Crystal record: Cd5HgSe4Te2 (P3m1)

Cd5HgSe4Te2 was built from Cd5ZnSe4Te2 (P3m1; itself made from CdSe by substitution) by replacing Zn by Hg.

Method
Structure relaxed by PBEsol in the program VASP. Also run on that structure: the hybrid HSE06 (VASP). Relaxed separately: the machine-learned potential PET-OMat-S+D3(BJ) and r2SCAN (VASP).

Computing times, on virtual CPUs of a shared AMD EPYC server
Method | k-points | One run
PBEsol (VASP) | 7×7×1 | 2.6 min on 1 CPU
r2SCAN (VASP) | 7×7×1 | 3.8 min on 4 CPUs
HSE06 (VASP) | 4×4×1 | 4.6 min on 16 CPUs
TPSSh (VASP) | 4×4×1 | 5.4 min on 16 CPUs
PET-OMat-S+D3(BJ) | n/a | under 1 s on 1 CPU
One run is the wall time to compute the 12-atom cell from scratch, at fixed geometry with those k-points, plus any analysis of its bands, orbitals and charges, which differs between methods.

Spin-orbit coupling is left out of the properties listed below, though the crystal holds Hg and Te.

Structure
The crystal is trigonal (P3m1). Its primitive cell in POSCAR format:
Cd5HgSe4Te2
1.0
4.4062 0 0
-2.2031 3.8159 0
0 0 21.6348
Hg Se Cd Te
1 4 5 2
Direct
0 0 0.1667
0 0 0.2903
0.6667 0.3333 0.1283
0.6667 0.3333 0.4496
0 0 0.9688
0.6667 0.3333 0.3269
0 0 0.4865
0.6667 0.3333 0.6675
0 0 0.8473
0.6667 0.3333 0.006
0 0 0.6171
0.6667 0.3333 0.7967

Hg has 4 Se at 2.67 to 2.68 Å.

Stability
At 0 K, PBEsol finds no imaginary vibration at the zone centre.

Properties
Property | PBEsol | HSE06 | PET-OMat-S+D3(BJ) | r2SCAN
Band gap (eV) | 0.00 | 0.58 | n/a | 0.13
Formation energy (eV/atom) | −0.422 | n/a | −0.405 | n/a
Volume per atom (Å³) | 30.31 | n/a | 30.79 | 31.10
Bulk modulus (GPa) | 47 | n/a | 45 | 47
Shear modulus (GPa) | 14 | n/a | 13 | 14
Debye temperature from elasticity (K) | 162 | n/a | 158 | 164

It has no band gap in PBEsol. The force field Stillinger-Weber disagrees on the Debye temperature from elasticity, giving 211 K.